Relaxed structures: Li3CrO4

One point defect at a time was put into Li3CrO4: Li vacancy (site 2 of 2); O vacancy (site 3 of 3); Li-on-Cr antisite. The perfect cell has 32 atoms. Its lattice was held, and the atoms relaxed.

A neutral Li vacancy (site 2 of 2) in Li3CrO4 (Pmn21), 32-atom cell, spin-polarized, relaxed in PBEsol (VASP):
31
Lattice="0 5.4017 4.9205 0 -5.4017 4.9205 6.2628 0 4.9205" pbc="T T T"
O 0.004 -0.69 1.944
Cr 0.001 0.917 2.502
O 0.055 0.911 4.199
O 3.041 0.61 4.334
O 1.738 -1.772 4.378
Li 1.534 -3.613 4.904
Li 0.019 -0.925 4.86
Cr 3.127 -0.939 4.904
Li 1.629 1.806 4.868
O 3.131 -0.948 6.6
O 3.135 4.466 6.608
O 0.01 -0.694 6.822
O 1.405 1.723 6.817
O 1.389 -3.672 6.863
O 4.856 1.717 7.042
Li 3.158 -4.494 7.329
Li 1.546 -1.786 7.339
Li 4.716 -1.812 7.335
Li 3.125 0.884 7.316
Li 1.555 3.612 7.336
Li 4.72 3.617 7.303
Cr 0.008 0.918 7.354
O 0.041 0.913 9.007
O 1.724 -1.699 9.304
O 4.521 -1.577 9.255
O 3.082 0.725 9.332
O 4.537 3.679 9.297
Li 4.691 1.77 9.739
Cr 3.125 -0.896 9.834
Li 6.234 4.548 9.804
O 4.878 1.719 11.724

A neutral O vacancy (site 3 of 3) in Li3CrO4 (Pmn21), 32-atom cell, spin-polarized, relaxed in PBEsol (VASP):
31
Lattice="0 5.4017 4.9205 0 -5.4017 4.9205 6.2628 0 4.9205" pbc="T T T"
O 0.021 -0.7 1.886
Cr 0.02 0.911 2.448
O 0.003 0.91 4.156
O 1.69 -1.729 4.379
O 3.113 0.718 4.391
Li 0.035 4.53 4.795
Li 1.598 -3.585 4.866
Cr 3.1 -0.913 4.909
Li 1.571 1.799 4.878
Li 0.193 -0.76 4.987
O 3.092 -0.91 6.621
Li 4.76 -1.801 6.717
O 3.187 4.408 6.692
O 1.423 -3.691 6.836
O 1.391 1.722 6.845
O 4.876 1.741 6.855
Li 1.554 -1.804 7.349
Li 3.128 0.899 7.348
Li 1.566 3.606 7.346
Li 3.136 -4.548 7.35
Li 4.721 3.603 7.434
O 6.252 -4.418 9.107
O 1.669 -1.799 9.262
O 3.156 0.779 9.274
O 4.569 3.668 9.446
Li 4.687 1.745 9.779
Li 4.667 -3.824 9.893
Cr 2.897 -0.79 9.919
O 6.243 -0.699 11.8
O 4.833 1.724 11.777
Cr 6.25 0.937 12.316

A neutral Li-on-Cr antisite in Li3CrO4 (Pmn21), 32-atom cell, spin-polarized, relaxed in PBEsol (VASP):
32
Lattice="0 5.4017 4.9205 0 -5.4017 4.9205 6.2628 0 4.9205" pbc="T T T"
O 0.042 0.909 4.119
O 1.777 -1.669 4.557
O 3.131 0.644 4.625
O 1.488 3.543 4.585
Li 1.567 -3.576 4.799
Li 0.015 -0.921 4.821
Li 1.632 1.79 4.854
Cr 3.131 -0.927 5.101
Li 1.584 3.633 6.516
O 1.281 -3.648 6.814
O 3.131 -0.971 6.782
O 0.044 -0.645 6.85
O 6.219 -0.645 6.85
O 1.413 1.661 6.916
O 4.85 1.661 6.916
O 3.131 4.497 6.857
Cr 0.019 0.913 7.39
Cr 6.244 0.913 7.39
Li 1.548 -1.809 7.669
Li 4.715 -1.809 7.669
Li 3.131 0.905 7.686
O 6.22 -4.492 9.04
O 4.774 -1.859 9.505
O 3.131 0.949 9.53
O 4.486 3.733 9.478
Li 3.131 -0.931 9.644
Li 4.696 1.825 9.72
Li 6.248 4.481 9.742
Li 4.63 -3.611 9.774
Li 4.679 -1.768 11.436
Li 3.131 0.871 11.436
O 4.982 1.754 11.735
